Crystal record: SrMgGe (F-43m)

This crystal was derived from CaMgGe (F-43m; itself made from Mg2Si by substitution) by replacing Ca by Sr.

Method
PBEsol: plane-wave DFT (GPAW), gave the structure
G0W0@PBE: many-body GW (VASP), at the PBEsol geometry
SevenNet-l3i5: machine-learned potential, relaxed for itself
HSEsol: hybrid DFT (VASP), at the PBEsol geometry

Computing times, on virtual CPUs of a shared server
Method | k-points | One run
PBEsol (GPAW) | 7×7×7 | 32 s on 1 CPU
HSEsol (VASP) | 4×4×4 | not given
G0W0@PBE (VASP) | 3×3×3 | not given
SevenNet-l3i5 | n/a | under 1 s on 1 CPU
One run is the wall time to compute the 3-atom cell from scratch, at fixed geometry with those k-points, plus any analysis of its bands, orbitals and charges, which differs between methods.

The G0W0@PBE k-mesh misses a band edge, which was reached by a step of 0.28 eV along the PBEsol bands. In PBEsol, the valence edge lies off the points of symmetry and was only roughly located, which at times puts the hole mass 10% or more off.

Properties
Property | Method and value
Band gap (eV) | PBEsol gives 0.81, G0W0@PBE gives 1.19, HSEsol gives 1.30
Formation energy (eV/atom) | PBEsol gives −0.433, SevenNet-l3i5 gives −0.436
Volume per atom (Å³) | PBEsol gives 28.34, SevenNet-l3i5 gives 29.45
Bulk modulus (GPa) | PBEsol gives 39, SevenNet-l3i5 gives 39
Harmonic-mean electron mass (m_e) | PBEsol gives 0.085
Harmonic-mean hole mass (m_e) | PBEsol gives 1.82
Shear modulus (GPa) | PBEsol gives 20, SevenNet-l3i5 gives 15
Debye temperature from elasticity (K) | PBEsol gives 255, SevenNet-l3i5 gives 222
Highest TO phonon at Γ (cm⁻¹) | PBEsol gives 198, SevenNet-l3i5 gives 178

In PBEsol the gap is indirect; the valence edge is mainly Ge p and Sr d; the conduction edge is mainly Ge s and Mg s.

Stability
At 0 K, PBEsol finds no imaginary vibration at the zone centre.

Structure
Cubic, F-43m (No. 216), with a = 6.980 Å
Mg 4d (1/4, 1/4, 3/4)
Sr 4c (1/4, 1/4, 1/4)
Ge 4a (0, 0, 0)